Relaxed structures: Cs2KInBr4

In Cs2KInBr4, a fraction x of the Br atoms was replaced by Cl. Every composition used one cell of 8 atoms with 4 of these sites, and the atoms and the lattice relaxed.

Cs2KInBr4 (P2/m), relaxed in LDA (VASP):
{"group": "P2/m", "cell": {"a": 8.214, "b": 4.728, "c": 8.217, "beta": 109.27}, "sites": [["Br", "2m", 0.2789, 0, 0.7601], ["Br", "2n", 0.2777, 0.5, 0.2578], ["Cs", "1a", 0, 0, 0], ["Cs", "1f", 0, 0.5, 0.5], ["In", "1g", 0.5, 0, 0.5], ["K", "1e", 0.5, 0.5, 0]]}

Cs2KInBr3Cl (Pm), relaxed in PBEsol (our DFT code):
{"group": "Pm", "cell": {"a": 8.319, "b": 4.777, "c": 8.344, "beta": 109.35}, "sites": [["Br", "1a", 0.2769, 0, 0.7509], ["Br", "1b", 0.2777, 0.5, 0.2639], ["Br", "1b", 0.7231, 0.5, 0.7467], ["Cl", "1a", 0.7293, 0, 0.2312], ["Cs", "1a", 0.0008, 0, 0.0029], ["Cs", "1b", 0.983, 0.5, 0.4879], ["In", "1a", 0.5002, 0, 0.505], ["K", "1b", 0.509, 0.5, 0.0116]]}

Cs2KInBr2Cl2 (P2/m), unstable to distortion according to a learned potential, relaxed in PBEsol (our DFT code):
{"group": "P2/m", "cell": {"a": 8.229, "b": 4.757, "c": 8.236, "beta": 109.34}, "sites": [["Br", "2m", 0.2409, 0, 0.721], ["Cl", "2n", 0.2561, 0.5, 0.2721], ["Cs", "1a", 0, 0, 0], ["Cs", "1e", 0.5, 0.5, 0], ["In", "1g", 0.5, 0, 0.5], ["K", "1f", 0, 0.5, 0.5]]}

Cs2KInBr2Cl2 (P2/m), unstable to distortion according to a learned potential, relaxed in LDA (VASP):
{"group": "P2/m", "cell": {"a": 8.044, "b": 4.647, "c": 8.06, "beta": 109.35}, "sites": [["Br", "2m", 0.2812, 0, 0.761], ["Cl", "2n", 0.2742, 0.5, 0.2556], ["Cs", "1a", 0, 0, 0], ["Cs", "1f", 0, 0.5, 0.5], ["In", "1g", 0.5, 0, 0.5], ["K", "1e", 0.5, 0.5, 0]]}

Cs2KInBrCl3 (Pm), relaxed in PBEsol (our DFT code):
{"group": "Pm", "cell": {"a": 8.139, "b": 4.689, "c": 8.149, "beta": 109.34}, "sites": [["Br", "1a", 0.7211, 0, 0.2467], ["Cl", "1a", 0.2757, 0, 0.7668], ["Cl", "1b", 0.2728, 0.5, 0.2516], ["Cl", "1b", 0.7253, 0.5, 0.739], ["Cs", "1a", 0.0003, 0, 0.9965], ["Cs", "1b", 0.015, 0.5, 0.5097], ["In", "1a", 0.4974, 0, 0.4994], ["K", "1b", 0.4924, 0.5, 0.9902]]}

Cs2KInCl4 (P2/m), relaxed in PBEsol (our DFT code):
{"group": "P2/m", "cell": {"a": 8.048, "b": 4.646, "c": 8.05, "beta": 109.35}, "sites": [["Cl", "2m", 0.2401, 0, 0.7238], ["Cl", "2n", 0.256, 0.5, 0.275], ["Cs", "1a", 0, 0, 0], ["Cs", "1e", 0.5, 0.5, 0], ["In", "1g", 0.5, 0, 0.5], ["K", "1f", 0, 0.5, 0.5]]}

Cs2KInCl4 (P2/m), relaxed in LDA (VASP):
{"group": "P2/m", "cell": {"a": 7.864, "b": 4.541, "c": 7.88, "beta": 109.37}, "sites": [["Cl", "2m", 0.2788, 0, 0.762], ["Cl", "2n", 0.2769, 0.5, 0.2556], ["Cs", "1a", 0, 0, 0], ["Cs", "1f", 0, 0.5, 0.5], ["In", "1g", 0.5, 0, 0.5], ["K", "1e", 0.5, 0.5, 0]]}
